Trigonal Lu3SeS2 from first principles

Lu3SeS2 was derived from Y3SeS2 (P-3m1) by replacing Y by Lu.

Method
Structure relaxed by r2SCAN in our DFT code. Relaxed separately: PBEsol (our DFT code).

Computing times, on virtual CPUs of a shared AMD EPYC server
Method | k-points | One run
r2SCAN (our DFT code) | 11×11×4 | 51 s on 1 CPU
PBEsol (our DFT code) | 11×11×4 | 26 s on 1 CPU
r2SCAN+SOC (our DFT code) | 11×11×4 | 69 s on 2 CPUs
HSE06 (our DFT code) | 9×9×3 | 57 s on 4 CPUs
HISS (our DFT code) | 9×9×3 | 58 s on 4 CPUs
One run is the wall time to compute the 6-atom cell from scratch, at fixed geometry with those k-points, plus any analysis of its bands, orbitals and charges, which differs between methods.

The formation energy's elemental references include the S8 molecule. The plasma energy is the unscreened one, from the bands' slopes on the Fermi surface, which was sampled on a fine grid of its own, and not on the k-mesh. It is not the plasmon's energy, which is shifted by transitions between bands. Among metals that have been measured, Drude fits to optical data mostly come within 10% of such values for simple and noble metals. They are up to about 40% lower for transition metals and their compounds, and lower still for strongly correlated ones. The mean over directions is a root mean square. The resistivity is only the part that phonons cause in a perfect, ordered crystal, by the Boltzmann equation with harmonic phonons and no thermal expansion. In tests, half of 74 compounds measured 1.1 to 2 times r2SCAN's value, or 1.2 to 2.1 times PBEsol's, in part from their defects. A quarter measured more, carbides often several times as much, and a few about a third less than was computed. With a mean free path under about 3 nm a real metal's resistivity begins to saturate. That is left out, and may be why PBEsol puts titanium's and vanadium's about 25% high. Vanadium's is 60% high in r2SCAN, which makes its coupling too strong. The mean over directions is the inverse of the mean conductivity, and is near a polycrystal's value.

Properties
Formation energy (eV/atom): r2SCAN gives −1.991, PBEsol gives −1.850
Volume per atom (Å³): r2SCAN gives 20.19, PBEsol gives 19.58
Resistivity from phonons at 300 K (mean over directions), in μΩ cm: r2SCAN gives 49.0, PBEsol gives 31.0
Drude plasma energy (mean over directions), in eV: r2SCAN gives 5.47, PBEsol gives 5.57

It has no band gap in r2SCAN, and the states at the Fermi level are mainly Lu d. It has none in HSE06 or HISS either. GAM in the program VASP disagrees on the formation energy, giving −1.114 eV/atom.

Stability
At 0 K, r2SCAN finds no imaginary vibration in a supercell of 192 atoms.

Structure
The crystal is trigonal (P-3m1). Its primitive cell in extended XYZ format, in Å:
6
Lattice="3.8514 0 0 -1.9257 3.3354 0 0 0 9.4288" pbc="T T T"
S 0 2.224 7.912
S 1.926 1.112 1.516
Se 0 0 4.714
Lu 0 0 0
Lu 0 2.224 2.964
Lu 1.926 1.112 6.464